Relaxed structures: CoNiGeSi

In CoNiGeSi, every Ni atom was replaced by Ru, Pd or Pt. Each began in the structure of CoNiGeSi, and the atoms and the lattice relaxed within its symmetry.

CoNiGeSi (Pm), relaxed in PBE (VASP):
{"group": "Pm", "cell": {"a": 5.284, "b": 3.273, "c": 5.883, "beta": 90.16}, "sites": [["Co", "1a", 0.5017, 0, 0.9407], ["Co", "1b", 0.9942, 0.5, 0.4475], ["Ge", "1b", 0.3163, 0.5, 0.1732], ["Ge", "1b", 0.8113, 0.5, 0.8249], ["Ni", "1a", 0.0033, 0, 0.0607], ["Ni", "1b", 0.4918, 0.5, 0.5539], ["Si", "1a", 0.1875, 0, 0.6716], ["Si", "1a", 0.6939, 0, 0.3276]]}

CoNiGeSi (Pm), relaxed in r2SCAN (VASP):
{"group": "Pm", "cell": {"a": 5.177, "b": 3.287, "c": 5.816, "beta": 90.15}, "sites": [["Co", "1a", 0.5023, 0, 0.9433], ["Co", "1b", 0.9942, 0.5, 0.4486], ["Ge", "1b", 0.3164, 0.5, 0.1717], ["Ge", "1b", 0.8114, 0.5, 0.8262], ["Ni", "1a", 0.0035, 0, 0.0585], ["Ni", "1b", 0.4921, 0.5, 0.5529], ["Si", "1a", 0.187, 0, 0.6704], ["Si", "1a", 0.6932, 0, 0.3284]]}

CoPdGeSi (Pm), relaxed in PBE (VASP):
{"group": "Pm", "cell": {"a": 5.497, "b": 3.356, "c": 6.134, "beta": 90.19}, "sites": [["Co", "1a", 0.4998, 0, 0.9417], ["Co", "1b", 0.0045, 0.5, 0.4521], ["Ge", "1b", 0.1929, 0.5, 0.8206], ["Ge", "1b", 0.6698, 0.5, 0.1702], ["Pd", "1a", 0.9937, 0, 0.0621], ["Pd", "1b", 0.5124, 0.5, 0.5547], ["Si", "1a", 0.3011, 0, 0.3263], ["Si", "1a", 0.8256, 0, 0.6723]]}

CoPtGeSi (Pm), held on the lattice of CoNiGeSi, relaxed in PBE (VASP):
{"group": "Pm", "cell": {"a": 5.285, "b": 3.272, "c": 5.885, "beta": 90.16}, "sites": [["Co", "1a", 0.5054, 0, 0.9393], ["Co", "1b", 0.9908, 0.5, 0.449], ["Ge", "1b", 0.3383, 0.5, 0.1658], ["Ge", "1b", 0.8149, 0.5, 0.8219], ["Pt", "1a", 0.0101, 0, 0.0668], ["Pt", "1b", 0.4823, 0.5, 0.5582], ["Si", "1a", 0.1674, 0, 0.6709], ["Si", "1a", 0.6908, 0, 0.3281]]}
